Tetragonal InCuGe from first principles

InCuGe was modelled from MgMnGe (P4/nmm) by replacing Mg by In, then replacing Mn by Cu.

We optimised the atoms and lattice with plane-wave PBEsol, keeping the symmetry. For comparison we relaxed it with the machine-learned potential MACE-MPA-0.

Computing times, on virtual CPUs of a shared Intel Xeon (Granite Rapids) server
Method | k-points | One run
PBEsol | 9×9×6 | 55 s on 1 CPU
r2SCAN | 9×9×6 | 48 s on 1 CPU
MACE-MPA-0 | n/a | under 1 s on 1 CPU
One run is the wall time to compute the 6-atom cell from scratch, at fixed geometry with those k-points, plus any analysis of its bands, orbitals and charges, which differs between methods.

The density of states is a broadened average over interpolated bands, and can be 20% or more from the value at the Fermi level itself.

{"space_group": "P4/nmm (No. 129, origin choice 1)", "abc_angstrom": [4.214, 4.214, 6.081], "angles": [90, 90, 90], "sites": [["In", "2c", 0, 0.5, 0.1907], ["Cu", "2b", 0, 0, 0.5], ["Ge", "2c", 0.5, 0, 0.2576]]}

Property | Method and value
Formation energy (eV/atom) | PBEsol gives 0.062, MACE-MPA-0 gives 0.090
Volume per atom (Å³) | PBEsol gives 18.00, MACE-MPA-0 gives 19.06
Density of states at E_F (states/eV per atom) | PBEsol gives 0.29
Highest phonon at Γ (cm⁻¹) | PBEsol gives 194, MACE-MPA-0 gives 159

It has no band gap in PBEsol. With 12×12×8 k-points in place of 9×9×6, PBEsol gives a density of states at E_F of 0.32 states/eV per atom.

At 0 K, PBEsol finds no imaginary vibration at the zone centre, though MACE-MPA-0 finds it unstable, with imaginary vibration at the zone centre (down to 33i cm⁻¹). In PBEsol it is unstable against its elements.